Relaxed structures: TiCo2PtSi4

A uniaxial stress strained TiCo2PtSi4 along [100]. Positive strain is tensile. Indices refer to the conventional cell of the ordered crystal (Pm). The atoms and the rest of the lattice relaxed, so that the only stress is the imposed one.

TiCo2PtSi4 (Pm), -1% uniaxial strain along [100], relaxed in PBE (VASP):
{"group": "Pm", "cell": {"a": 5.453, "b": 3.266, "c": 6.13, "beta": 90.49}, "sites": [["Co", "1a", 0.0146, 0, 0.8091], ["Co", "1a", 0.5044, 0, 0.6723], ["Pt", "1b", 0.0034, 0.5, 0.2002], ["Si", "1a", 0.1567, 0, 0.4622], ["Si", "1a", 0.6758, 0, 0.0317], ["Si", "1b", 0.3287, 0.5, 0.905], ["Si", "1b", 0.8201, 0.5, 0.6104], ["Ti", "1b", 0.4964, 0.5, 0.3092]]}

TiCo2PtSi4 (Pm), -2% uniaxial strain along [100], relaxed in PBE (VASP):
{"group": "Pm", "cell": {"a": 5.398, "b": 3.316, "c": 6.104, "beta": 90.48}, "sites": [["Co", "1a", 0.015, 0, 0.8088], ["Co", "1a", 0.5052, 0, 0.6723], ["Pt", "1b", 0.0035, 0.5, 0.1993], ["Si", "1a", 0.1549, 0, 0.4593], ["Si", "1a", 0.674, 0, 0.0333], ["Si", "1b", 0.33, 0.5, 0.9027], ["Si", "1b", 0.8208, 0.5, 0.6145], ["Ti", "1b", 0.4965, 0.5, 0.3098]]}

TiCo2PtSi4 (Pm), -3% uniaxial strain along [100], relaxed in PBE (VASP):
{"group": "Pm", "cell": {"a": 5.343, "b": 3.372, "c": 6.068, "beta": 90.49}, "sites": [["Co", "1a", 0.0156, 0, 0.8089], ["Co", "1a", 0.5064, 0, 0.6721], ["Pt", "1b", 0.0037, 0.5, 0.1977], ["Si", "1a", 0.1527, 0, 0.4562], ["Si", "1a", 0.6722, 0, 0.0355], ["Si", "1b", 0.3312, 0.5, 0.8993], ["Si", "1b", 0.8222, 0.5, 0.6191], ["Ti", "1b", 0.496, 0.5, 0.3112]]}

TiCo2PtSi4 (Pm), -3% uniaxial strain along [100], other dimensions held, relaxed in PBE (VASP):
{"group": "Pm", "cell": {"a": 5.343, "b": 3.227, "c": 6.14, "beta": 90.48}, "sites": [["Co", "1a", 0.0156, 0, 0.8086], ["Co", "1a", 0.5052, 0, 0.6734], ["Pt", "1b", 0.0022, 0.5, 0.1987], ["Si", "1a", 0.1564, 0, 0.4621], ["Si", "1a", 0.6741, 0, 0.0309], ["Si", "1b", 0.3301, 0.5, 0.9064], ["Si", "1b", 0.8189, 0.5, 0.6118], ["Ti", "1b", 0.4975, 0.5, 0.3082]]}
